Relaxed structures: In3AlO6

One point defect at a time was put into In3AlO6: Al-on-In antisite (site 1 of 3); In vacancy (site 2 of 3). The perfect cell has 40 atoms. Its lattice was held, and the atoms relaxed.

A neutral Al-on-In antisite (site 1 of 3) in In3AlO6 (R3), 40-atom cell, relaxed in LDA (VASP):
{"group": "R3", "cell": {"a": 10.587, "c": 13.928}, "sites": [["Al", "3a", 0, 0, 0.1502], ["Al", "3a", 0, 0, 0.6465], ["Al", "9b", 0.1661, 0.3355, 0.4822], ["In", "3a", 0, 0, 0.3652], ["In", "3a", 0, 0, 0.8584], ["In", "9b", 0.0004, 0.4996, 0.6436], ["In", "9b", 0.0057, 0.5035, 0.3641], ["In", "9b", 0.1691, 0.8292, 0.1951], ["O", "9b", 0.0003, 0.6891, 0.4199], ["O", "9b", 0.0018, 0.189, 0.4166], ["O", "9b", 0.0175, 0.1669, 0.0843], ["O", "9b", 0.0266, 0.8567, 0.5826], ["O", "9b", 0.0321, 0.3425, 0.5736], ["O", "9b", 0.1433, 0.1397, 0.2436], ["O", "9b", 0.1582, 0.6916, 0.5756], ["O", "9b", 0.1601, 0.0237, 0.7453]]}

A neutral In vacancy (site 2 of 3) in In3AlO6 (R3), 40-atom cell, spin-polarized, relaxed in LDA (VASP):
{"group": "R3", "cell": {"a": 10.587, "c": 13.928}, "sites": [["Al", "3a", 0, 0, 0.1499], ["Al", "9b", 0.1629, 0.3333, 0.4828], ["In", "3a", 0, 0, 0.3641], ["In", "3a", 0, 0, 0.667], ["In", "9b", 0.0025, 0.5001, 0.6406], ["In", "9b", 0.1653, 0.8295, 0.1926], ["In", "9b", 0.1681, 0.8314, 0.7005], ["O", "9b", 0.0008, 0.6899, 0.4172], ["O", "9b", 0.0229, 0.1666, 0.0834], ["O", "9b", 0.0269, 0.3383, 0.5749], ["O", "9b", 0.0308, 0.8463, 0.5789], ["O", "9b", 0.1436, 0.1369, 0.2419], ["O", "9b", 0.1445, 0.6977, 0.5755], ["O", "9b", 0.1486, 0.4801, 0.0843], ["O", "9b", 0.1756, 0.4869, 0.4142]]}
